Computed properties of Ta4W4CuRu (Cmmm)

Ta4W4CuRu was modelled from Ta2W2Ru (I4/mmm) by replacing 50% of the Ru by Cu in an ordered pattern.

How was it computed?
We optimised the atoms and lattice with plane-wave r2SCAN, keeping the symmetry. For comparison we relaxed it with the hybrid HSE06 and PBEsol.

Computing times, on virtual CPUs of a shared AMD EPYC server
Method | k-points | One run
r2SCAN | 8×8×8 | 2.3 min on 1 CPU
PBEsol | 8×8×8 | 1.7 min on 1 CPU
r2SCAN+D3(BJ)-ATM | 8×8×8 | 86 s on 1 CPU
HSE06 | 8×8×8 | 54 s on 16 CPUs
PBEsol+DMFT (w2dynamics) | 8×8×8 | not given
One run is the wall time to compute the 10-atom cell from scratch, at fixed geometry with those k-points, plus any analysis of its bands, orbitals and charges, which differs between methods. DMFT's k-points and times are for primitive cells, which can have fewer atoms, and one run covers its bands and all the iterations of its loop.

HSE06 tends to make a metal's bands too wide and its moments too large, so a GGA is often nearer to measurement. The density of states is a broadened average over interpolated bands, and can be 20% or more from the value at the Fermi level itself.

What does the calculation predict?
Formation energy (eV/atom): r2SCAN gives −0.068, HSE06 gives −0.107, PBEsol gives −0.044
Volume per atom (Å³): r2SCAN gives 16.17, HSE06 gives 16.14, PBEsol gives 15.91
Bulk modulus (GPa): PBEsol gives 263
Density of states within 0.4 eV of E_F (states/eV per atom): r2SCAN gives 0.57, HSE06 gives 0.35, PBEsol gives 0.66
Shear modulus (GPa): PBEsol gives 98
Debye temperature from elasticity (K): PBEsol gives 319

It has no band gap in r2SCAN, and the states at the Fermi level are mainly Ta d and W d. It has none in HSE06 either. Dynamical mean-field theory (PBEsol+DMFT in w2dynamics; U = 4.7 eV and J = 0.62 eV on Ru d) describes the paramagnet at 600 K. Such results depend on U and J. The paramagnet is a Fermi liquid. It has a mass enhancement of 1.0 and no large unscreened d moment.

What is known of its stability?
At 0 K, r2SCAN finds no imaginary vibration at the zone centre. Its r2SCAN energy of mixing from Ta2W2Ru and Ta2W2Cu in the I4/mmm structure is +17 meV/atom.

Where are the atoms?
The crystal is orthorhombic (Cmmm). Its primitive cell in POSCAR format:
Ta4W4CuRu
1.0
3.1989 3.1989 0
3.1986 -3.1986 0
-1.5994 -1.5994 -7.8994
Cu Ru Ta W
1 1 4 4
Direct
0 0 0
0.5 0.5 0
0.5976 0 0.1952
0.0974 0.5 0.1947
0.9026 0.5 0.8053
0.4024 0 0.8048
0.7988 0 0.5976
0.2984 0.5 0.5969
0.7016 0.5 0.4031
0.2012 0 0.4024